MgLaYO4 (Aem2)

The starting structure is that of MgLa2O4 (Cmce), with half of the La replaced by Y in one ordered arrangement.

Our DFT code relaxed the cell in PBE, with our DFT code's soft PAW datasets, plane waves to 420 eV, Gaussian smearing of 0.02 eV. That geometry also served for the hybrid HSE06 (our DFT code). A copy was also relaxed with the machine-learned potential MACE-MPA-0+D3(BJ).

Computing times, on virtual CPUs of a shared Intel Xeon (Granite Rapids) server
Method | k-points | One run
PBE (our DFT code) | 5×5×5 | 1.8 min on 1 CPU
r2SCAN (our DFT code) | 5×5×5 | 61 s on 1 CPU
HSE06 (our DFT code) | 3×3×3 | 2.8 min on 2 CPUs
MACE-MPA-0+D3(BJ) | n/a | under 1 s on 1 CPU
One run is the wall time to compute the 14-atom cell from scratch, at fixed geometry with those k-points, plus any analysis of its bands, orbitals and charges, which differs between methods.

A machine-learned potential finds that this structure, once disturbed, distorts and gains at least 27 meV per atom.

The crystal is orthorhombic, Aem2 (No. 39), with a = 5.641 Å, b = 5.500 Å, c = 12.070 Å. Its sites are O 4a (0, 0, 0.2312), 4c (0.152, 1/4, 0.9266), 4c (0.676, 1/4, 0.0621), 4b (1/2, 0, 0.2824); Mg 4c (0.750, 1/4, 0.2569); Y 4c (0.233, 1/4, 0.3845); La 4c (0.257, 1/4, 0.1063). La has 8 O at 2.25 to 2.88 Å; Y has 4 O at 2.20 to 2.38 Å; Mg has 6 O at 1.99 to 2.39 Å.

At 0 K, PBE finds it unstable, with imaginary vibration at the zone centre (down to 127i cm⁻¹).

Band gap (eV): PBE gives 3.92, HSE06 gives 5.39
Formation energy (eV/atom): PBE gives −3.142, MACE-MPA-0+D3(BJ) gives −3.412
Volume per atom (Å³): PBE gives 13.37, MACE-MPA-0+D3(BJ) gives 13.07
Highest TO phonon at Γ (cm⁻¹): PBE gives 648, MACE-MPA-0+D3(BJ) gives 671

In PBE the gap is indirect; the valence edge is mainly O p; the conduction edge is mainly La d and Y d. The hybrid PBE0@PBE in the program GPAW has no result, as it didn't converge within the allowed steps.